VSnTaS6 (P3m1)

This crystal was built from TiSnNbS6 (P3m1; itself made from SnS2 by substitution) by replacing Nb by Ta, then replacing Ti by V.

Method
The geometry is from r2SCAN+rVV10 (500 eV cutoff) under symmetry constraints. Single-point runs followed with the hybrid HSE06. Values from rVV10 follow a separate relaxation.

Computing times, on virtual CPUs of a shared AMD EPYC server
Method | k-points | One run
r2SCAN+rVV10 | 11×11×2 | 1.9 min on 1 CPU
rVV10 | 11×11×2 | 98 s on 1 CPU
HSE06 | 10×10×2 | 3 min on 8 CPUs
PBEsol+DMFT (w2dynamics) | 12×12×2 | not given
One run is the wall time to compute the 9-atom cell from scratch, at fixed geometry with those k-points, plus any analysis of its bands, orbitals and charges, which differs between methods. DMFT's k-points and times are for primitive cells, which can have fewer atoms, and one run covers its bands and all the iterations of its loop.

A machine-learned potential finds that this structure, once disturbed, distorts and gains at least 6 meV per atom. r2SCAN+rVV10 tends to overstate a metal's moments. The formation energy's elemental references include the S8 molecule. HSE06 tends to make a metal's bands too wide and its moments too large, so a GGA is often nearer to measurement. The density of states is a broadened average over interpolated bands, and can be 20% or more from the value at the Fermi level itself. Bulk VSnTaS6 was computed with parallel spins. At its relaxed geometry under rVV10, the lower of two antiparallel starts ends within 15 meV per magnetic atom, so the true order is left open.

Structure
The crystal is trigonal (P3m1). Its primitive cell in extended XYZ format, in Å:
9
Lattice="3.4507 0 0 -1.7253 2.9884 0 0 0 17.5439" pbc="T T T"
S 0 1.992 1.49
S 1.725 0.996 4.472
S 0 1.992 7.436
S 1.725 0.996 10.291
S 0 1.992 12.982
S 1.725 0.996 15.959
V 0 0 11.642
Ta 0 0 5.956
Sn 0 0 17.491

Properties
Property | r2SCAN+rVV10 | HSE06 | rVV10
Formation energy (eV/atom) | −0.939 | n/a | −0.814
Spin moment per atom (μB) | 0.12 | 0.12 | 0.12
Volume per atom (Å³) | 20.10 | n/a | 20.58
Density of states at E_F (states/eV per atom) | 0.36 | 0.24 | 0.41
Highest phonon at Γ (cm⁻¹) | 396 | n/a | 367

It has no band gap in r2SCAN+rVV10, and the states at the Fermi level are mainly V d and Ta d. It has none in HSE06 either. Dynamical mean-field theory (PBEsol+DMFT in w2dynamics; U = 4.9 eV and J = 0.64 eV on V d; a static U of 3 eV on S p) describes the paramagnet at 600 K. Such results depend on U and J, and some true Mott insulators stay metals. The paramagnet is a metal whose quasiparticles are damped, so its mass enhancement is rough. It has a mass enhancement of 1.8 and unscreened d moments of up to 1.0 μB.

Stability
At 0 K, r2SCAN+rVV10 finds it unstable, with imaginary vibration at the zone centre (down to 119i cm⁻¹).